Computed properties of Cu3MoN4 (Pmn21)

Cu3MoN4 was modelled from Zn3MoN4 (Pmn21) by replacing Zn by Cu.

r2SCAN: meta-GGA DFT (our DFT code), gave the structure
PBEsol: plane-wave DFT (our DFT code), relaxed for itself
PET-OMat-S: machine-learned potential, relaxed for itself
HISS: hybrid DFT (our DFT code), relaxed for itself

Computing times, on virtual CPUs of a shared AMD EPYC server
Method | k-points | One run
r2SCAN (our DFT code) | 5×6×6 | 2.3 min on 1 CPU
PBEsol (our DFT code) | 5×6×6 | 2.4 min on 1 CPU
r2SCAN+rVV10 (our DFT code) | 5×6×6 | 98 s on 1 CPU
HSE06 (VASP) | 3×3×3 | not given
HISS (our DFT code) | 5×6×6 | 1.8 min on 12 CPUs
PET-OMat-S | n/a | under 1 s on 1 CPU
PBEsol+DMFT (w2dynamics) | 6×6×6 | not given
One run is the wall time to compute the 16-atom cell from scratch, at fixed geometry with those k-points, plus any analysis of its bands, orbitals and charges, which differs between methods. DMFT's k-points and times are for primitive cells, which can have fewer atoms, and one run covers its bands and all the iterations of its loop.

HISS tends to make a metal's bands too wide and its moments too large, so a GGA is often nearer to measurement. HISS is a doubly range-separated hybrid on PBE, with exact exchange only at middle range. The density of states is a broadened average over interpolated bands, and can be 20% or more from the value at the Fermi level itself.

data_Cu3MoN4
_symmetry_space_group_name_H-M 'Pmn21'
_symmetry_Int_Tables_number 31
_cell_length_a 6.212
_cell_length_b 5.288
_cell_length_c 5.446
_cell_angle_alpha 90
_cell_angle_beta 90
_cell_angle_gamma 90
loop_
_atom_site_label
_atom_site_fract_x
_atom_site_fract_y
_atom_site_fract_z
N1 0 0.8327 0.3809
N2 0 0.1679 0.8262
N3 0.2533 0.3354 0.3781
Cu1 0 0.8587 0.0192
Cu2 0.2312 0.318 0.0182
Mo1 0 0.1718 0.4819

Property | Method and value
Formation energy (eV/atom) | r2SCAN gives 0.276, PBEsol gives 0.282, PET-OMat-S gives 0.294
Volume per atom (Å³) | r2SCAN gives 11.18, PBEsol gives 10.90, PET-OMat-S gives 11.60, HISS gives 11.17
Bulk modulus (GPa) | PBEsol gives 156, PET-OMat-S gives 144
Density of states within 0.4 eV of E_F (states/eV per atom) | r2SCAN gives 0.71, PBEsol gives 0.67, HISS gives 0.35
Shear modulus (GPa) | PBEsol gives 53, PET-OMat-S gives 28
Debye temperature from elasticity (K) | PBEsol gives 431, PET-OMat-S gives 320

It has no band gap in r2SCAN, and the states at the Fermi level are mainly N p and Cu d. It has none in HISS either. Dynamical mean-field theory (PBEsol+DMFT in w2dynamics; U = 9.4 eV and J = 0.98 eV on Cu d; a static U of 6 eV on N p) describes the paramagnet at 600 K. Such results depend on U and J, and some true Mott insulators stay metals. The paramagnet is a Fermi liquid. It has a mass enhancement of 1.0 and no large unscreened d moment.

At 0 K, r2SCAN finds no imaginary vibration at the zone centre. In r2SCAN it is unstable against its elements.